Relaxed structures: ZnSiN2

A uniaxial stress strained ZnSiN2 along [1-100]. Positive strain is tensile. Indices refer to the conventional cell of the ordered crystal (R-3m). The atoms and the rest of the lattice relaxed, so that the only stress is the imposed one.

ZnSiN2 (R-3m), -3% uniaxial strain along [1-100], relaxed in PBEsol (Quantum ESPRESSO):
{"group": "C2/m", "cell": {"a": 4.729, "b": 2.844, "c": 5.193, "beta": 106.16}, "sites": [["N", "4i", 0.2306, 0.5, 0.2031], ["Si", "2a", 0, 0, 0], ["Zn", "2d", 0, 0.5, 0.5]]}

ZnSiN2 (R-3m), -1.5% uniaxial strain along [1-100], relaxed in PBEsol (Quantum ESPRESSO):
{"group": "C2/m", "cell": {"a": 4.808, "b": 2.829, "c": 5.209, "beta": 107.36}, "sites": [["N", "4i", 0.2335, 0.5, 0.2034], ["Si", "2a", 0, 0, 0], ["Zn", "2d", 0, 0.5, 0.5]]}

ZnSiN2 (R-3m), +1.5% uniaxial strain along [1-100], relaxed in PBEsol (Quantum ESPRESSO):
{"group": "C2/m", "cell": {"a": 4.955, "b": 2.808, "c": 5.234, "beta": 108.95}, "sites": [["N", "4i", 0.2349, 0.5, 0.2036], ["Si", "2a", 0, 0, 0], ["Zn", "2d", 0, 0.5, 0.5]]}

ZnSiN2 (R-3m), +3% uniaxial strain along [1-100], relaxed in PBEsol (Quantum ESPRESSO):
{"group": "C2/m", "cell": {"a": 5.028, "b": 2.798, "c": 5.248, "beta": 109.75}, "sites": [["N", "4i", 0.2348, 0.5, 0.2037], ["Si", "2a", 0, 0, 0], ["Zn", "2d", 0, 0.5, 0.5]]}

ZnSiN2 (R-3m), +3% uniaxial strain along [1-100], other dimensions held, relaxed in PBEsol (Quantum ESPRESSO):
{"group": "C2/m", "cell": {"a": 5.028, "b": 2.818, "c": 5.236, "beta": 108.67}, "sites": [["N", "4i", 0.2311, 0.5, 0.2032], ["Si", "2a", 0, 0, 0], ["Zn", "2d", 0, 0.5, 0.5]]}
